Relaxed structures: CoCuTe4

Biaxial strain was applied to CoCuTe4 in the (001) plane. Positive strain is tensile. The atoms and the rest of the lattice relaxed, so that the only stress is the imposed one.

CoCuTe4 (P21/c), relaxed in PW91 (VASP):
{"group": "P2_1/c", "cell": {"a": 6.563, "b": 6.457, "c": 6.449, "beta": 91.87}, "sites": [["Co", "2c", 0, 0, 0.5], ["Cu", "2b", 0.5, 0, 0], ["Te", "4e", 0.1159, 0.6408, 0.6428], ["Te", "4e", 0.3595, 0.1201, 0.6217]]}

CoCuTe4 (P21/c), relaxed in LDA (SIESTA):
{"group": "P2_1/c", "cell": {"a": 6.369, "b": 6.304, "c": 6.304, "beta": 91.95}, "sites": [["Co", "2c", 0, 0, 0.5], ["Cu", "2b", 0.5, 0, 0], ["Te", "4e", 0.122, 0.642, 0.646], ["Te", "4e", 0.3579, 0.1261, 0.624]]}

CoCuTe4 (P21/c), -1.5% biaxial strain in the (001) plane, relaxed in PBEsol (GPAW):
{"group": "P2_1/c", "cell": {"a": 6.312, "b": 6.229, "c": 6.379, "beta": 91.5}, "sites": [["Co", "2c", 0, 0, 0.5], ["Cu", "2b", 0.5, 0, 0], ["Te", "4e", 0.1202, 0.6407, 0.6452], ["Te", "4e", 0.3592, 0.1246, 0.6238]]}

CoCuTe4 (P21/c), -1.5% biaxial strain in the (001) plane, relaxed in PW91 (VASP):
{"group": "P2_1/c", "cell": {"a": 6.465, "b": 6.359, "c": 6.511, "beta": 91.58}, "sites": [["Co", "2c", 0, 0, 0.5], ["Cu", "2b", 0.5, 0, 0], ["Te", "4e", 0.1173, 0.6401, 0.6437], ["Te", "4e", 0.36, 0.122, 0.622]]}

CoCuTe4 (P21/c), -1.5% biaxial strain in the (001) plane, relaxed in LDA (SIESTA):
{"group": "P2_1/c", "cell": {"a": 6.274, "b": 6.207, "c": 6.367, "beta": 91.76}, "sites": [["Co", "2c", 0, 0, 0.5], ["Cu", "2b", 0.5, 0, 0], ["Te", "4e", 0.1223, 0.6413, 0.6472], ["Te", "4e", 0.3589, 0.1269, 0.6252]]}

CoCuTe4 (P21/c), +1.5% biaxial strain in the (001) plane, relaxed in PBEsol (GPAW):
{"group": "P2_1/c", "cell": {"a": 6.504, "b": 6.419, "c": 6.266, "beta": 91.96}, "sites": [["Co", "2c", 0, 0, 0.5], ["Cu", "2b", 0.5, 0, 0], ["Te", "4e", 0.1179, 0.642, 0.643], ["Te", "4e", 0.3578, 0.1214, 0.6223]]}

CoCuTe4 (P21/c), +1.5% biaxial strain in the (001) plane, relaxed in PW91 (VASP):
{"group": "P2_1/c", "cell": {"a": 6.662, "b": 6.553, "c": 6.396, "beta": 92.18}, "sites": [["Co", "2c", 0, 0, 0.5], ["Cu", "2b", 0.5, 0, 0], ["Te", "4e", 0.114, 0.6413, 0.6421], ["Te", "4e", 0.3593, 0.1176, 0.6215]]}

CoCuTe4 (P21/c), +1.5% biaxial strain in the (001) plane, relaxed in LDA (SIESTA):
{"group": "P2_1/c", "cell": {"a": 6.465, "b": 6.396, "c": 6.249, "beta": 92.15}, "sites": [["Co", "2c", 0, 0, 0.5], ["Cu", "2b", 0.5, 0, 0], ["Te", "4e", 0.1212, 0.6425, 0.6448], ["Te", "4e", 0.357, 0.1249, 0.6228]]}

CoCuTe4 (P21/c), +3% biaxial strain in the (001) plane, relaxed in PBEsol (GPAW):
{"group": "P2_1/c", "cell": {"a": 6.6, "b": 6.514, "c": 6.22, "beta": 92.25}, "sites": [["Co", "2c", 0, 0, 0.5], ["Cu", "2b", 0.5, 0, 0], ["Te", "4e", 0.116, 0.6426, 0.6421], ["Te", "4e", 0.3573, 0.1191, 0.6217]]}

CoCuTe4 (P21/c), +3% biaxial strain in the (001) plane, relaxed in PW91 (VASP):
{"group": "P2_1/c", "cell": {"a": 6.76, "b": 6.65, "c": 6.349, "beta": 92.52}, "sites": [["Co", "2c", 0, 0, 0.5], ["Cu", "2b", 0.5, 0, 0], ["Te", "4e", 0.1116, 0.6418, 0.6416], ["Te", "4e", 0.3591, 0.1144, 0.6214]]}

CoCuTe4 (P21/c), +3% biaxial strain in the (001) plane, relaxed in LDA (SIESTA):
{"group": "P2_1/c", "cell": {"a": 6.561, "b": 6.491, "c": 6.2, "beta": 92.4}, "sites": [["Co", "2c", 0, 0, 0.5], ["Cu", "2b", 0.5, 0, 0], ["Te", "4e", 0.1199, 0.6431, 0.6439], ["Te", "4e", 0.3562, 0.1234, 0.6219]]}

CoCuTe4 (P21/c), +3% biaxial strain in the (001) plane, other dimensions held, relaxed in PBEsol (GPAW):
{"group": "P2_1/c", "cell": {"a": 6.6, "b": 6.514, "c": 6.319, "beta": 91.77}, "sites": [["Co", "2c", 0, 0, 0.5], ["Cu", "2b", 0.5, 0, 0], ["Te", "4e", 0.1149, 0.6423, 0.6422], ["Te", "4e", 0.3578, 0.1182, 0.622]]}

CoCuTe4 (P21/c), +3% biaxial strain in the (001) plane, other dimensions held, relaxed in PW91 (VASP):
{"group": "P2_1/c", "cell": {"a": 6.76, "b": 6.65, "c": 6.449, "beta": 91.93}, "sites": [["Co", "2c", 0, 0, 0.5], ["Cu", "2b", 0.5, 0, 0], ["Te", "4e", 0.1105, 0.6414, 0.6412], ["Te", "4e", 0.3595, 0.1137, 0.6214]]}

CoCuTe4 (P21/c), +3% biaxial strain in the (001) plane, other dimensions held, relaxed in LDA (SIESTA):
{"group": "P2_1/c", "cell": {"a": 6.561, "b": 6.491, "c": 6.305, "beta": 92.0}, "sites": [["Co", "2c", 0, 0, 0.5], ["Cu", "2b", 0.5, 0, 0], ["Te", "4e", 0.1188, 0.6428, 0.6443], ["Te", "4e", 0.3568, 0.1227, 0.6224]]}
